Relaxed structures: C2H7N3O2

Biaxial strain was applied to C2H7N3O2 in the (010) plane. Positive strain is tensile. The atoms and the rest of the lattice relaxed, so that the only stress is the imposed one.

C2H7N3O2 (P-1), -2.4% biaxial strain in the (010) plane, relaxed in HSE06+D3 (VASP):
{"group": "P-1", "cell": {"a": 4.162, "b": 6.38, "c": 8.285, "alpha": 103.79, "beta": 93.77, "gamma": 95.81}, "sites": [["C", "2i", 0.3817, 0.6225, 0.3407], ["C", "2i", 0.4661, 0.1707, 0.6953], ["H", "2i", 0.1618, 0.3177, 0.8674], ["H", "2i", 0.2332, 0.0625, 0.8771], ["H", "2i", 0.2667, 0.0966, 0.6009], ["H", "2i", 0.2752, 0.6641, 0.4598], ["H", "2i", 0.3629, 0.9481, 0.3056], ["H", "2i", 0.4342, 0.4828, 0.6432], ["H", "2i", 0.4812, 0.7319, 0.0461], ["N", "2i", 0.0271, 0.3232, 0.2179], ["N", "2i", 0.1387, 0.5122, 0.2065], ["N", "2i", 0.3344, 0.2102, 0.8596], ["O", "2i", 0.1125, 0.242, 0.3355], ["O", "2i", 0.1844, 0.7901, 0.8977]]}

C2H7N3O2 (P-1), -2.4% biaxial strain in the (010) plane, relaxed in rVV10 (our DFT code):
{"group": "P-1", "cell": {"a": 4.176, "b": 6.451, "c": 8.229, "alpha": 104.64, "beta": 92.8, "gamma": 95.62}, "sites": [["C", "2i", 0.3856, 0.6218, 0.3433], ["C", "2i", 0.4655, 0.1709, 0.6919], ["H", "2i", 0.1532, 0.319, 0.8689], ["H", "2i", 0.2278, 0.0636, 0.8777], ["H", "2i", 0.2679, 0.0948, 0.5966], ["H", "2i", 0.2764, 0.6625, 0.465], ["H", "2i", 0.3596, 0.9458, 0.309], ["H", "2i", 0.4282, 0.483, 0.6433], ["H", "2i", 0.4882, 0.729, 0.0441], ["N", "2i", 0.0281, 0.3213, 0.219], ["N", "2i", 0.1428, 0.5111, 0.2067], ["N", "2i", 0.3282, 0.2114, 0.8603], ["O", "2i", 0.1131, 0.2398, 0.3385], ["O", "2i", 0.187, 0.7924, 0.8992]]}

C2H7N3O2 (P-1), -2.4% biaxial strain in the (010) plane, relaxed in r2SCAN+D3(BJ) (our DFT code):
{"group": "P-1", "cell": {"a": 4.154, "b": 6.398, "c": 8.219, "alpha": 105.33, "beta": 93.04, "gamma": 96.27}, "sites": [["C", "2i", 0.3918, 0.6221, 0.3424], ["C", "2i", 0.4561, 0.1698, 0.6914], ["H", "2i", 0.149, 0.32, 0.8678], ["H", "2i", 0.223, 0.0658, 0.8774], ["H", "2i", 0.2564, 0.0924, 0.5961], ["H", "2i", 0.2855, 0.6633, 0.4641], ["H", "2i", 0.3711, 0.9469, 0.3099], ["H", "2i", 0.4241, 0.4832, 0.6453], ["H", "2i", 0.492, 0.7246, 0.0461], ["N", "2i", 0.0286, 0.3212, 0.2159], ["N", "2i", 0.1466, 0.5113, 0.2055], ["N", "2i", 0.3228, 0.2132, 0.8593], ["O", "2i", 0.1132, 0.2407, 0.3329], ["O", "2i", 0.1883, 0.7918, 0.9008]]}

C2H7N3O2 (P-1), -1.2% biaxial strain in the (010) plane, relaxed in HSE06+D3 (VASP):
{"group": "P-1", "cell": {"a": 4.213, "b": 6.315, "c": 8.387, "alpha": 104.19, "beta": 93.77, "gamma": 95.53}, "sites": [["C", "2i", 0.3833, 0.6223, 0.3388], ["C", "2i", 0.4638, 0.1695, 0.6957], ["H", "2i", 0.1626, 0.3172, 0.8673], ["H", "2i", 0.2389, 0.0604, 0.8765], ["H", "2i", 0.2652, 0.0964, 0.6029], ["H", "2i", 0.28, 0.665, 0.4573], ["H", "2i", 0.3686, 0.9522, 0.3068], ["H", "2i", 0.4373, 0.487, 0.6471], ["H", "2i", 0.4816, 0.7298, 0.0482], ["N", "2i", 0.0253, 0.3243, 0.2168], ["N", "2i", 0.1408, 0.514, 0.2063], ["N", "2i", 0.336, 0.2099, 0.859], ["O", "2i", 0.1064, 0.2413, 0.3327], ["O", "2i", 0.186, 0.7874, 0.8977]]}

C2H7N3O2 (P-1), -1.2% biaxial strain in the (010) plane, relaxed in rVV10 (our DFT code):
{"group": "P-1", "cell": {"a": 4.227, "b": 6.376, "c": 8.33, "alpha": 105.14, "beta": 92.8, "gamma": 95.27}, "sites": [["C", "2i", 0.388, 0.6218, 0.3417], ["C", "2i", 0.4618, 0.1693, 0.6918], ["H", "2i", 0.1535, 0.3184, 0.8689], ["H", "2i", 0.2344, 0.0614, 0.8772], ["H", "2i", 0.2643, 0.0947, 0.5984], ["H", "2i", 0.2817, 0.6639, 0.4628], ["H", "2i", 0.3673, 0.9511, 0.3114], ["H", "2i", 0.431, 0.4877, 0.647], ["H", "2i", 0.4881, 0.7264, 0.0466], ["N", "2i", 0.0263, 0.3228, 0.2178], ["N", "2i", 0.1458, 0.5134, 0.2065], ["N", "2i", 0.3298, 0.2112, 0.8596], ["O", "2i", 0.1056, 0.2393, 0.3356], ["O", "2i", 0.1883, 0.789, 0.8996]]}

C2H7N3O2 (P-1), -1.2% biaxial strain in the (010) plane, relaxed in r2SCAN+D3(BJ) (our DFT code):
{"group": "P-1", "cell": {"a": 4.205, "b": 6.333, "c": 8.32, "alpha": 105.8, "beta": 93.04, "gamma": 95.96}, "sites": [["C", "2i", 0.3931, 0.6216, 0.3405], ["C", "2i", 0.454, 0.1689, 0.6918], ["H", "2i", 0.151, 0.3201, 0.8681], ["H", "2i", 0.2295, 0.0641, 0.8767], ["H", "2i", 0.255, 0.0927, 0.5981], ["H", "2i", 0.2903, 0.6642, 0.4617], ["H", "2i", 0.3767, 0.9511, 0.3115], ["H", "2i", 0.4274, 0.4879, 0.6494], ["H", "2i", 0.4913, 0.7225, 0.0482], ["N", "2i", 0.0268, 0.3219, 0.215], ["N", "2i", 0.1483, 0.5127, 0.2055], ["N", "2i", 0.3253, 0.2133, 0.8588], ["O", "2i", 0.107, 0.2398, 0.3304], ["O", "2i", 0.1893, 0.7897, 0.9006]]}

C2H7N3O2 (P-1), +1.2% biaxial strain in the (010) plane, relaxed in HSE06+D3 (VASP):
{"group": "P-1", "cell": {"a": 4.316, "b": 6.197, "c": 8.592, "alpha": 104.85, "beta": 93.77, "gamma": 95.07}, "sites": [["C", "2i", 0.3826, 0.619, 0.3341], ["C", "2i", 0.4636, 0.1697, 0.6973], ["H", "2i", 0.1682, 0.3181, 0.8671], ["H", "2i", 0.2514, 0.0581, 0.875], ["H", "2i", 0.2675, 0.0988, 0.6071], ["H", "2i", 0.2858, 0.6632, 0.4515], ["H", "2i", 0.375, 0.9571, 0.3079], ["H", "2i", 0.4466, 0.498, 0.6562], ["H", "2i", 0.48, 0.7253, 0.0517], ["N", "2i", 0.0199, 0.3239, 0.2141], ["N", "2i", 0.1408, 0.5152, 0.2052], ["N", "2i", 0.3419, 0.2112, 0.8581], ["O", "2i", 0.0947, 0.2368, 0.3261], ["O", "2i", 0.191, 0.7844, 0.8976]]}

C2H7N3O2 (P-1), +1.2% biaxial strain in the (010) plane, relaxed in rVV10 (our DFT code):
{"group": "P-1", "cell": {"a": 4.33, "b": 6.246, "c": 8.534, "alpha": 105.83, "beta": 92.81, "gamma": 94.65}, "sites": [["C", "2i", 0.3847, 0.6177, 0.3376], ["C", "2i", 0.4634, 0.1703, 0.6927], ["H", "2i", 0.1615, 0.3208, 0.8685], ["H", "2i", 0.2494, 0.0598, 0.875], ["H", "2i", 0.268, 0.0987, 0.602], ["H", "2i", 0.284, 0.6618, 0.4572], ["H", "2i", 0.3726, 0.9564, 0.3138], ["H", "2i", 0.4434, 0.5002, 0.6552], ["H", "2i", 0.484, 0.7215, 0.0508], ["N", "2i", 0.0188, 0.3219, 0.2152], ["N", "2i", 0.1441, 0.5139, 0.2058], ["N", "2i", 0.3381, 0.2134, 0.8581], ["O", "2i", 0.0903, 0.2342, 0.3294], ["O", "2i", 0.1942, 0.7864, 0.8998]]}

C2H7N3O2 (P-1), +1.2% biaxial strain in the (010) plane, relaxed in r2SCAN+D3(BJ) (our DFT code):
{"group": "P-1", "cell": {"a": 4.307, "b": 6.207, "c": 8.523, "alpha": 106.51, "beta": 93.06, "gamma": 95.39}, "sites": [["C", "2i", 0.392, 0.6181, 0.3361], ["C", "2i", 0.4536, 0.1693, 0.693], ["H", "2i", 0.1578, 0.322, 0.8685], ["H", "2i", 0.243, 0.0622, 0.8752], ["H", "2i", 0.2564, 0.096, 0.6024], ["H", "2i", 0.2952, 0.6627, 0.456], ["H", "2i", 0.3842, 0.9571, 0.3137], ["H", "2i", 0.4374, 0.4995, 0.6579], ["H", "2i", 0.4882, 0.7179, 0.0519], ["N", "2i", 0.0215, 0.3214, 0.2127], ["N", "2i", 0.1487, 0.5136, 0.2046], ["N", "2i", 0.3321, 0.215, 0.8579], ["O", "2i", 0.0937, 0.2355, 0.3247], ["O", "2i", 0.1929, 0.787, 0.9005]]}

C2H7N3O2 (P-1), +2.4% biaxial strain in the (010) plane, relaxed in HSE06+D3 (VASP):
{"group": "P-1", "cell": {"a": 4.367, "b": 6.142, "c": 8.695, "alpha": 105.16, "beta": 93.78, "gamma": 94.87}, "sites": [["C", "2i", 0.3806, 0.6174, 0.3316], ["C", "2i", 0.4651, 0.1699, 0.6983], ["H", "2i", 0.172, 0.3186, 0.8668], ["H", "2i", 0.2578, 0.0571, 0.8742], ["H", "2i", 0.2707, 0.0997, 0.6091], ["H", "2i", 0.2869, 0.6623, 0.4483], ["H", "2i", 0.3764, 0.9594, 0.3079], ["H", "2i", 0.4525, 0.503, 0.6605], ["H", "2i", 0.4787, 0.7233, 0.0532], ["N", "2i", 0.0163, 0.3237, 0.2128], ["N", "2i", 0.1396, 0.5157, 0.2045], ["N", "2i", 0.3454, 0.2118, 0.8576], ["O", "2i", 0.0884, 0.2347, 0.3229], ["O", "2i", 0.1944, 0.783, 0.8975]]}

C2H7N3O2 (P-1), +2.4% biaxial strain in the (010) plane, relaxed in rVV10 (our DFT code):
{"group": "P-1", "cell": {"a": 4.381, "b": 6.183, "c": 8.636, "alpha": 106.12, "beta": 92.82, "gamma": 94.41}, "sites": [["C", "2i", 0.3834, 0.6163, 0.3354], ["C", "2i", 0.4633, 0.1701, 0.6932], ["H", "2i", 0.1653, 0.3212, 0.8685], ["H", "2i", 0.256, 0.0584, 0.8743], ["H", "2i", 0.2688, 0.1004, 0.604], ["H", "2i", 0.2854, 0.6612, 0.4543], ["H", "2i", 0.3764, 0.9598, 0.3149], ["H", "2i", 0.4491, 0.5056, 0.6592], ["H", "2i", 0.4821, 0.7197, 0.0529], ["N", "2i", 0.0158, 0.3221, 0.2137], ["N", "2i", 0.1439, 0.5151, 0.2052], ["N", "2i", 0.3417, 0.2137, 0.8575], ["O", "2i", 0.0836, 0.2321, 0.326], ["O", "2i", 0.1963, 0.7841, 0.9]]}

C2H7N3O2 (P-1), +2.4% biaxial strain in the (010) plane, relaxed in r2SCAN+D3(BJ) (our DFT code):
{"group": "P-1", "cell": {"a": 4.358, "b": 6.146, "c": 8.625, "alpha": 106.8, "beta": 93.07, "gamma": 95.14}, "sites": [["C", "2i", 0.3892, 0.6163, 0.3338], ["C", "2i", 0.4556, 0.1695, 0.6939], ["H", "2i", 0.1626, 0.3231, 0.8683], ["H", "2i", 0.2502, 0.0613, 0.8744], ["H", "2i", 0.2598, 0.0975, 0.6044], ["H", "2i", 0.295, 0.6617, 0.4528], ["H", "2i", 0.3856, 0.9598, 0.3141], ["H", "2i", 0.4444, 0.5052, 0.662], ["H", "2i", 0.4858, 0.7158, 0.0536], ["N", "2i", 0.0176, 0.321, 0.2114], ["N", "2i", 0.1471, 0.5141, 0.204], ["N", "2i", 0.3366, 0.2159, 0.8574], ["O", "2i", 0.0867, 0.2331, 0.3215], ["O", "2i", 0.1961, 0.7857, 0.9005]]}

C2H7N3O2 (P-1), +2.4% biaxial strain in the (010) plane, other dimensions held, relaxed in HSE06+D3 (VASP):
{"group": "P-1", "cell": {"a": 4.367, "b": 6.266, "c": 8.696, "alpha": 105.0, "beta": 93.78, "gamma": 95.37}, "sites": [["C", "2i", 0.3765, 0.6163, 0.3298], ["C", "2i", 0.4724, 0.1731, 0.7003], ["H", "2i", 0.1767, 0.3177, 0.867], ["H", "2i", 0.2557, 0.0596, 0.8731], ["H", "2i", 0.2803, 0.1012, 0.6097], ["H", "2i", 0.2852, 0.6591, 0.447], ["H", "2i", 0.3668, 0.9509, 0.304], ["H", "2i", 0.4541, 0.4993, 0.6627], ["H", "2i", 0.478, 0.7266, 0.0509], ["N", "2i", 0.0161, 0.3227, 0.2123], ["N", "2i", 0.1332, 0.5134, 0.2039], ["N", "2i", 0.3475, 0.2119, 0.8583], ["O", "2i", 0.0953, 0.2359, 0.3216], ["O", "2i", 0.1949, 0.7855, 0.8972]]}

C2H7N3O2 (P-1), +2.4% biaxial strain in the (010) plane, other dimensions held, relaxed in rVV10 (our DFT code):
{"group": "P-1", "cell": {"a": 4.381, "b": 6.328, "c": 8.637, "alpha": 105.97, "beta": 92.82, "gamma": 95.1}, "sites": [["C", "2i", 0.3764, 0.6171, 0.3341], ["C", "2i", 0.4747, 0.1722, 0.6957], ["H", "2i", 0.1731, 0.3201, 0.8677], ["H", "2i", 0.2543, 0.0612, 0.8731], ["H", "2i", 0.2814, 0.6601, 0.4536], ["H", "2i", 0.2836, 0.0986, 0.6046], ["H", "2i", 0.3618, 0.9508, 0.3091], ["H", "2i", 0.4527, 0.4986, 0.6606], ["H", "2i", 0.48, 0.7236, 0.0501], ["N", "2i", 0.0141, 0.3215, 0.2144], ["N", "2i", 0.1341, 0.5133, 0.2053], ["N", "2i", 0.3457, 0.2135, 0.8582], ["O", "2i", 0.0906, 0.2351, 0.3262], ["O", "2i", 0.1986, 0.7878, 0.8983]]}

C2H7N3O2 (P-1), +2.4% biaxial strain in the (010) plane, other dimensions held, relaxed in r2SCAN+D3(BJ) (our DFT code):
{"group": "P-1", "cell": {"a": 4.358, "b": 6.279, "c": 8.626, "alpha": 106.39, "beta": 93.06, "gamma": 95.68}, "sites": [["C", "2i", 0.3855, 0.6157, 0.3316], ["C", "2i", 0.4625, 0.1721, 0.6959], ["H", "2i", 0.1667, 0.32, 0.8681], ["H", "2i", 0.2479, 0.0624, 0.8734], ["H", "2i", 0.2693, 0.0986, 0.6051], ["H", "2i", 0.2933, 0.6579, 0.451], ["H", "2i", 0.376, 0.9513, 0.31], ["H", "2i", 0.4453, 0.5006, 0.6645], ["H", "2i", 0.4854, 0.7205, 0.0519], ["N", "2i", 0.0183, 0.3214, 0.2099], ["N", "2i", 0.1417, 0.5134, 0.2028], ["N", "2i", 0.3382, 0.2143, 0.8579], ["O", "2i", 0.0937, 0.2349, 0.3191], ["O", "2i", 0.1952, 0.786, 0.9012]]}
